MgSn2Se3 (C2/m)

This crystal was modelled from CaSn2Se3 (Immm) by replacing Ca by Mg, then rearranging the Mg and Sn atoms into a pattern of space group C2/m.

How was it computed?
We optimised the atoms and lattice with plane-wave HSE06 in VASP, keeping the symmetry. For comparison we relaxed it with r2SCAN (VASP) and the machine-learned potential MACE-MPA-0.

Computing times, on virtual CPUs of a shared Intel Xeon server
Method | k-points | One run
HSE06 (VASP) | 2×2×2 | not given
r2SCAN (VASP) | 4×4×4 | not given
GLLB-SC (GPAW) | 4×4×4 | 2.9 min on 2 CPUs
mTASK (VASP) | 4×4×4 | not given
CAM-B3LYP (VASP) | 2×2×2 | not given
MACE-MPA-0 | n/a | under 1 s on 1 CPU
One run is the wall time to compute the 12-atom cell from scratch, at fixed geometry with those k-points, plus any analysis of its bands, orbitals and charges, which differs between methods. Semilocal runs correct the energies, forces and stresses of HSE06 (VASP) for a coarse k-mesh, and a single run's time leaves them out.

The HSE06 k-mesh is coarse, which can put its gap about 0.05 eV off.

Where are the atoms?
data_MgSn2Se3
_symmetry_space_group_name_H-M 'C2/m'
_symmetry_Int_Tables_number 12
_cell_length_a 7.191
_cell_length_b 12.372
_cell_length_c 7.199
_cell_angle_alpha 90
_cell_angle_beta 109.37
_cell_angle_gamma 90
loop_
_atom_site_label
_atom_site_fract_x
_atom_site_fract_y
_atom_site_fract_z
Sn1 0 0 0
Sn2 0 0.5 0.5
Se1 0.2221 0 0.723
Se2 0.2476 0.1762 0.2666
Mg1 0 0.1643 0.5
Sn3 0 0.3332 0

What is known of its stability?
At 0 K, MACE-MPA-0 finds no imaginary vibration at the zone centre.

What does the calculation predict?
Property | Method and value
Band gap (eV) | HSE06 gives 0.78, r2SCAN gives 0.63
Formation energy (eV/atom) | HSE06 gives −0.689, r2SCAN gives −0.712, MACE-MPA-0 gives −0.663
Volume per atom (Å³) | HSE06 gives 25.17, r2SCAN gives 25.29, MACE-MPA-0 gives 25.80
Bulk modulus (GPa) | MACE-MPA-0 gives 50

In HSE06 the gap is indirect; the valence edge is mainly Se p and Sn s; the conduction edge is mainly Sn p and Se s. CAM-B3LYP typically makes a semiconductor's gap 2.5 eV too wide. The hybrid CAM-B3LYP in the program VASP disagrees on the band gap, giving 3.07 eV. mTASK in the program VASP disagrees on the band gap, giving 1.15 eV.